Trigonal TaTiMoP3 from first principles

TaTiMoP3 was modelled from TaNbMoP3 (R3; itself made from MoP by substitution) by replacing Nb by Ti.

Our DFT code relaxed the cell in r2SCAN, with our DFT code's soft PAW datasets, plane waves to 500 eV, Gaussian smearing of 0.1 eV. A copy was also relaxed with PBEsol (our DFT code) and the machine-learned potential PET-OMAD-S.

Computing times, on virtual CPUs of a shared AMD EPYC server
Method | k-points | One run
r2SCAN (our DFT code) | 8×8×8 | 57 s on 1 CPU
r2SCAN (VASP) | 8×8×8 | not given
PBEsol (our DFT code) | 8×8×8 | 39 s on 1 CPU
r2SCAN+SOC (our DFT code) | 8×8×8 | 1.8 min on 1 CPU
TM (VASP) | 8×8×8 | not given
HSE06 (our DFT code) | 8×8×8 | 67 s on 4 CPUs
PET-OMAD-S | n/a | under 1 s on 1 CPU
One run is the wall time to compute the 6-atom cell from scratch, at fixed geometry with those k-points, plus any analysis of its bands, orbitals and charges, which differs between methods.

The formation energy's elemental references include orthorhombic P. The density of states is a broadened average over interpolated bands, and can be 20% or more from the value at the Fermi level itself.

data_TaTiMoP3
_symmetry_space_group_name_H-M 'R3'
_symmetry_Int_Tables_number 146
_cell_length_a 5.677
_cell_length_b 5.677
_cell_length_c 9.772
_cell_angle_alpha 90
_cell_angle_beta 90
_cell_angle_gamma 120
loop_
_atom_site_label
_atom_site_fract_x
_atom_site_fract_y
_atom_site_fract_z
P1 0.3379 0.0036 0.1666
Ti1 0 0 0.0012
Mo1 0 0 0.6664
Ta1 0 0 0.3327

Property | r2SCAN | PBEsol | PET-OMAD-S
Formation energy (eV/atom) | −0.988 | −1.013 | −1.021
Volume per atom (Å³) | 15.15 | 14.78 | 14.78
Bulk modulus (GPa) | n/a | 199 | 185
Density of states at E_F (states/eV per atom) | 0.15 | 0.16 | n/a
Shear modulus (GPa) | n/a | 130 | 117
Debye temperature from elasticity (K) | n/a | 549 | 521
Highest phonon at Γ (cm⁻¹) | n/a | 400 | 399

It has no band gap in r2SCAN, and the states at the Fermi level are mainly Ti d, Ta d and Mo d. It has none in HSE06 either.

At 0 K, PBEsol finds no imaginary vibration at the zone centre.